Relaxed structures: CaTcF6

The crystal structure of CaTcF6 was changed from P312 to C2/m or R-3. The composition was held, and the atoms and the lattice relaxed within each structure's symmetry.

CaTcF6 (P312), relaxed in GAM (VASP):
{"group": "P312", "cell": {"a": 5.3, "c": 5.066}, "sites": [["Ca", "1a", 0, 0, 0], ["F", "6l", 0.0409, 0.3642, 0.2715], ["Tc", "1d", "1/3", "2/3", 0.5]]}

CaTcF6 (P312), relaxed in r2SCAN (VASP):
{"group": "P312", "cell": {"a": 5.181, "c": 5.06}, "sites": [["Ca", "1a", 0, 0, 0], ["F", "6l", 0.0352, 0.3635, 0.2722], ["Tc", "1d", "1/3", "2/3", 0.5]]}

CaTcF6 (P312), relaxed in WC (SIESTA):
{"group": "P312", "cell": {"a": 5.12, "c": 5.029}, "sites": [["Ca", "1a", 0, 0, 0], ["F", "6l", 0.0276, 0.3615, 0.2722], ["Tc", "1d", "1/3", "2/3", 0.5]]}

CaTcF6 (Fm-3m), relaxed in GAM (VASP):
{"group": "Fm-3m", "cell": {"a": 8.423}, "sites": [["Ca", "4a", 0, 0, 0], ["F", "24e", 0, 0, 0.2685], ["Tc", "4b", 0, 0, 0.5]]}

CaTcF6 (Fm-3m), relaxed in WC (SIESTA):
{"group": "Fm-3m", "cell": {"a": 8.294}, "sites": [["Ca", "4a", 0, 0, 0], ["F", "24e", 0, 0, 0.2674], ["Tc", "4b", 0, 0, 0.5]]}

CaTcF6 (R-3), relaxed in GAM (VASP):
{"group": "R-3", "cell": {"a": 5.956, "c": 14.59}, "sites": [["Ca", "3a", 0, 0, 0], ["F", "18f", 0.0247, 0.5101, 0.2438], ["Tc", "3b", 0, 0, 0.5]]}

CaTcF6 (R-3), relaxed in r2SCAN (VASP):
{"group": "R-3", "cell": {"a": 5.908, "c": 14.471}, "sites": [["Ca", "3a", 0, 0, 0], ["F", "18f", 0.0249, 0.5133, 0.2438], ["Tc", "3b", 0, 0, 0.5]]}

CaTcF6 (R-3), relaxed in WC (SIESTA):
{"group": "R-3", "cell": {"a": 5.864, "c": 14.365}, "sites": [["Ca", "3a", 0, 0, 0], ["F", "18f", 0.0231, 0.514, 0.2442], ["Tc", "3b", 0, 0, 0.5]]}
